Relaxed structures: MgCd4Se5

In MgCd4Se5, every Mg atom was replaced by Be, Zn or Hg. Each began in the structure of MgCd4Se5, and the atoms and the lattice relaxed within its symmetry.

MgCd4Se5 (R3m), relaxed in r2SCAN (our DFT code):
{"group": "R3m", "cell": {"a": 4.312, "c": 52.767}, "sites": [["Cd", "3a", 0, 0, 0.1998], ["Cd", "3a", 0, 0, 0.3982], ["Cd", "3a", 0, 0, 0.6006], ["Cd", "3a", 0, 0, 0.7991], ["Mg", "3a", 0, 0, 0], ["Se", "3a", 0, 0, 0.1495], ["Se", "3a", 0, 0, 0.3478], ["Se", "3a", 0, 0, 0.5503], ["Se", "3a", 0, 0, 0.7488], ["Se", "3a", 0, 0, 0.9512]]}

MgCd4Se5 (R3m), relaxed in PBEsol (our DFT code):
{"group": "R3m", "cell": {"a": 4.284, "c": 52.334}, "sites": [["Cd", "3a", 0, 0, 0.1998], ["Cd", "3a", 0, 0, 0.3984], ["Cd", "3a", 0, 0, 0.6004], ["Cd", "3a", 0, 0, 0.7992], ["Mg", "3a", 0, 0, 0], ["Se", "3a", 0, 0, 0.1495], ["Se", "3a", 0, 0, 0.348], ["Se", "3a", 0, 0, 0.5501], ["Se", "3a", 0, 0, 0.7489], ["Se", "3a", 0, 0, 0.9508]]}

MgCd4Se5 (R3m), relaxed in r2SCAN+D4 (our DFT code):
{"group": "R3m", "cell": {"a": 4.296, "c": 52.572}, "sites": [["Cd", "3a", 0, 0, 0.2009], ["Cd", "3a", 0, 0, 0.3994], ["Cd", "3a", 0, 0, 0.6019], ["Cd", "3a", 0, 0, 0.8002], ["Mg", "3a", 0, 0, 0], ["Se", "3a", 0, 0, 0.0488], ["Se", "3a", 0, 0, 0.2512], ["Se", "3a", 0, 0, 0.4497], ["Se", "3a", 0, 0, 0.6523], ["Se", "3a", 0, 0, 0.8505]]}

MgCd4Se5 (R3m), relaxed in AM05 (SIESTA):
{"group": "R3m", "cell": {"a": 4.331, "c": 52.931}, "sites": [["Cd", "3a", 0, 0, 0.2008], ["Cd", "3a", 0, 0, 0.3997], ["Cd", "3a", 0, 0, 0.6016], ["Cd", "3a", 0, 0, 0.8002], ["Mg", "3a", 0, 0, 0], ["Se", "3a", 0, 0, 0.0492], ["Se", "3a", 0, 0, 0.2511], ["Se", "3a", 0, 0, 0.4499], ["Se", "3a", 0, 0, 0.6519], ["Se", "3a", 0, 0, 0.8505]]}

BeCd4Se5 (R3m), relaxed in PBEsol (our DFT code):
{"group": "R3m", "cell": {"a": 4.159, "c": 51.723}, "sites": [["Be", "3a", 0, 0, 0.9988], ["Cd", "3a", 0, 0, 0.2006], ["Cd", "3a", 0, 0, 0.394], ["Cd", "3a", 0, 0, 0.6039], ["Cd", "3a", 0, 0, 0.7974], ["Se", "3a", 0, 0, 0.1503], ["Se", "3a", 0, 0, 0.3433], ["Se", "3a", 0, 0, 0.5535], ["Se", "3a", 0, 0, 0.747], ["Se", "3a", 0, 0, 0.9565]]}

BeCd4Se5 (R3m), relaxed in r2SCAN+D4 (our DFT code):
{"group": "R3m", "cell": {"a": 4.174, "c": 52.062}, "sites": [["Be", "3a", 0, 0, 0.0015], ["Cd", "3a", 0, 0, 0.2027], ["Cd", "3a", 0, 0, 0.3962], ["Cd", "3a", 0, 0, 0.6061], ["Cd", "3a", 0, 0, 0.7994], ["Se", "3a", 0, 0, 0.0435], ["Se", "3a", 0, 0, 0.2529], ["Se", "3a", 0, 0, 0.4464], ["Se", "3a", 0, 0, 0.6566], ["Se", "3a", 0, 0, 0.8497]]}

ZnCd4Se5 (R3m), relaxed in PBEsol (our DFT code):
{"group": "R3m", "cell": {"a": 4.231, "c": 52.121}, "sites": [["Cd", "3a", 0, 0, 0.2001], ["Cd", "3a", 0, 0, 0.3966], ["Cd", "3a", 0, 0, 0.6018], ["Cd", "3a", 0, 0, 0.7984], ["Se", "3a", 0, 0, 0.1498], ["Se", "3a", 0, 0, 0.3461], ["Se", "3a", 0, 0, 0.5515], ["Se", "3a", 0, 0, 0.7481], ["Se", "3a", 0, 0, 0.953], ["Zn", "3a", 0, 0, 0.9998]]}

ZnCd4Se5 (R3m), relaxed in r2SCAN+D4 (our DFT code):
{"group": "R3m", "cell": {"a": 4.246, "c": 52.394}, "sites": [["Cd", "3a", 0, 0, 0.2016], ["Cd", "3a", 0, 0, 0.3982], ["Cd", "3a", 0, 0, 0.6035], ["Cd", "3a", 0, 0, 0.7999], ["Se", "3a", 0, 0, 0.0469], ["Se", "3a", 0, 0, 0.2519], ["Se", "3a", 0, 0, 0.4485], ["Se", "3a", 0, 0, 0.6539], ["Se", "3a", 0, 0, 0.8502], ["Zn", "3a", 0, 0, 0.0003]]}

HgCd4Se5 (R3m), relaxed in r2SCAN (our DFT code):
{"group": "R3m", "cell": {"a": 4.346, "c": 53.158}, "sites": [["Cd", "3a", 0, 0, 0.2004], ["Cd", "3a", 0, 0, 0.4006], ["Cd", "3a", 0, 0, 0.6001], ["Cd", "3a", 0, 0, 0.8005], ["Hg", "3a", 0, 0, 0.0007], ["Se", "3a", 0, 0, 0.051], ["Se", "3a", 0, 0, 0.2503], ["Se", "3a", 0, 0, 0.4507], ["Se", "3a", 0, 0, 0.6501], ["Se", "3a", 0, 0, 0.8505]]}

HgCd4Se5 (R3m), relaxed in r2SCAN+D4 (our DFT code):
{"group": "R3m", "cell": {"a": 4.329, "c": 52.948}, "sites": [["Cd", "3a", 0, 0, 0.2004], ["Cd", "3a", 0, 0, 0.4006], ["Cd", "3a", 0, 0, 0.6001], ["Cd", "3a", 0, 0, 0.8005], ["Hg", "3a", 0, 0, 0.0007], ["Se", "3a", 0, 0, 0.051], ["Se", "3a", 0, 0, 0.2503], ["Se", "3a", 0, 0, 0.4507], ["Se", "3a", 0, 0, 0.6501], ["Se", "3a", 0, 0, 0.8505]]}

HgCd4Se5 (R3m), relaxed in AM05 (SIESTA):
{"group": "R3m", "cell": {"a": 4.361, "c": 53.32}, "sites": [["Cd", "3a", 0, 0, 0.2003], ["Cd", "3a", 0, 0, 0.4009], ["Cd", "3a", 0, 0, 0.6], ["Cd", "3a", 0, 0, 0.8006], ["Hg", "3a", 0, 0, 0.0006], ["Se", "3a", 0, 0, 0.051], ["Se", "3a", 0, 0, 0.2502], ["Se", "3a", 0, 0, 0.4508], ["Se", "3a", 0, 0, 0.65], ["Se", "3a", 0, 0, 0.8505]]}
